Relaxed structures: CeSb

Films of CeSb with (001) faces were cut to different thicknesses. Each has the bulk's composition, and bare surfaces. The in-plane lattice was held at the bulk's, and all atoms relaxed.

CeSb (Fm-3m), spin-polarized, relaxed in r2SCAN (VASP):
{"group": "Fm-3m", "cell": {"a": 6.477}, "sites": [["Ce", "4a", 0, 0, 0], ["Sb", "4b", 0, 0, 0.5]]}

The (001) surface of CeSb (Fm-3m), 6.3 Å film, spin-polarized, relaxed in PBEsol (our DFT code):
4
Lattice="4.4286 0 0 0 4.4286 0 0 0 16.1318" pbc="T T F"
Sb 0 0 6.369
Ce 2.214 2.214 6.628
Ce 0 0 9.504
Sb 2.214 2.214 9.763

The (001) surface of CeSb (Fm-3m), 6.3 Å film, spin-polarized, relaxed in r2SCAN (VASP):
4
Lattice="4.5375 0 0 0 4.5375 0 0 0 16.1318" pbc="T T F"
Sb 0 0 6.372
Ce 2.269 2.269 6.56
Ce 0 0 9.572
Sb 2.269 2.269 9.76

The (001) surface of CeSb (Fm-3m), 9.4 Å film, spin-polarized, relaxed in PBEsol (our DFT code):
6
Lattice="4.4286 0 0 0 4.4286 0 0 0 19.2636" pbc="T T F"
Sb 0 0 6.421
Ce 2.214 2.214 6.585
Ce 0 0 9.632
Sb 2.214 2.214 9.632
Ce 2.214 2.214 12.678
Sb 0 0 12.843

The (001) surface of CeSb (Fm-3m), 9.4 Å film, spin-polarized, relaxed in r2SCAN (VASP):
6
Lattice="4.5375 0 0 0 4.5375 0 0 0 19.2636" pbc="T T F"
Sb 0 0 6.366
Ce 2.269 2.269 6.47
Ce 0 0 9.632
Sb 2.269 2.269 9.632
Ce 2.269 2.269 12.794
Sb 0 0 12.898

The (001) surface of CeSb (Fm-3m), 12.5 Å film, spin-polarized, relaxed in PBEsol (our DFT code):
8
Lattice="4.4286 0 0 0 4.4286 0 0 0 22.3954" pbc="T T F"
Sb 0 0 6.395
Ce 2.214 2.214 6.605
Ce 0 0 9.605
Sb 2.214 2.214 9.667
Sb 0 0 12.729
Ce 2.214 2.214 12.791
Ce 0 0 15.79
Sb 2.214 2.214 16

The (001) surface of CeSb (Fm-3m), 12.5 Å film, spin-polarized, relaxed in r2SCAN (VASP):
8
Lattice="4.5375 0 0 0 4.5375 0 0 0 22.3954" pbc="T T F"
Sb 0 0 6.273
Ce 2.269 2.269 6.416
Ce 0 0 9.549
Sb 2.269 2.269 9.596
Sb 0 0 12.799
Ce 2.269 2.269 12.846
Ce 0 0 15.98
Sb 2.269 2.269 16.123

The (001) surface of CeSb (Fm-3m), 15.7 Å film, spin-polarized, relaxed in PBEsol (our DFT code) (doubtful):
10
Lattice="4.4286 0 0 0 4.4286 0 0 0 25.5272" pbc="T T F"
Sb 0 0 6.407
Ce 2.214 2.214 6.592
Ce 0 0 9.622
Sb 2.214 2.214 9.645
Sb 0 0 12.764
Ce 2.214 2.214 12.764
Ce 0 0 15.905
Sb 2.214 2.214 15.882
Ce 2.214 2.214 18.935
Sb 0 0 19.12

The (001) surface of CeSb (Fm-3m), 15.7 Å film, spin-polarized, relaxed in r2SCAN (VASP) (doubtful):
10
Lattice="4.5375 0 0 0 4.5375 0 0 0 25.5272" pbc="T T F"
Sb 0 0 6.249
Ce 2.269 2.269 6.37
Ce 0 0 9.511
Sb 2.269 2.269 9.533
Sb 0 0 12.764
Ce 2.269 2.269 12.764
Ce 0 0 16.016
Sb 2.269 2.269 15.994
Ce 2.269 2.269 19.157
Sb 0 0 19.278
